Computed properties of HfTaSb2 (P21)

This crystal was modelled from ZrSb (P213) by replacing Zr by Sc, then replacing Sc by Hf, then replacing 50% of the Hf by Ta in an ordered pattern.

How was it computed?
The geometry is from r2SCAN (our DFT code, 500 eV cutoff) under symmetry constraints. Values from the hybrid HSE06 (our DFT code) and PBEsol (our DFT code) follow a separate relaxation.

Computing times, on virtual CPUs of a shared AMD EPYC server
Method | k-points | One run
r2SCAN (our DFT code) | 7×7×7 | 3.6 min on 1 CPU
r2SCAN (VASP) | 7×7×7 | not given
PBEsol (our DFT code) | 7×7×7 | 2.1 min on 1 CPU
r2SCAN+SOC (our DFT code) | 7×7×7 | 2.6 min on 4 CPUs
mBEEF (VASP) | 7×7×7 | not given
HISS (our DFT code) | 6×6×6 | 2.4 min on 8 CPUs
HSE06 (our DFT code) | 6×6×6 | 2 min on 8 CPUs
One run is the wall time to compute the 8-atom cell from scratch, at fixed geometry with those k-points, plus any analysis of its bands, orbitals and charges, which differs between methods.

HSE06 tends to make a metal's bands too wide and its moments too large, so a GGA is often nearer to measurement. The density of states is a broadened average over interpolated bands, and can be 20% or more from the value at the Fermi level itself.

Where are the atoms?
The crystal is monoclinic, P21 (No. 4), with a = 5.506 Å, b = 5.508 Å, c = 5.507 Å, β = 91.0°. Its sites are Ta 2a (0.109, 0.107, 0.861); Hf 2a (0.394, 0.892, 0.353); Sb 2a (0.401, 0.405, 0.156), 2a (0.092, 0.595, 0.655).

What does the calculation predict?
Property | Method and value
Formation energy (eV/atom) | r2SCAN gives −0.298, HSE06 gives −0.379, PBEsol gives −0.333
Volume per atom (Å³) | r2SCAN gives 20.87, HSE06 gives 20.71, PBEsol gives 20.39
Bulk modulus (GPa) | r2SCAN gives 136, HSE06 gives 141, PBEsol gives 140
Density of states within 0.4 eV of E_F (states/eV per atom) | r2SCAN gives 0.46, HSE06 gives 0.38, PBEsol gives 0.50
Shear modulus (GPa) | r2SCAN gives 66, HSE06 gives 69, PBEsol gives 70

It has no band gap in r2SCAN, and the states at the Fermi level are mainly Ta d and Hf d. It has none in HISS or HSE06 either.

What is known of its stability?
At 0 K, PBEsol finds no imaginary vibration at the zone centre. Its r2SCAN energy of mixing from HfSb and TaSb in the P213 structure is −6 meV/atom.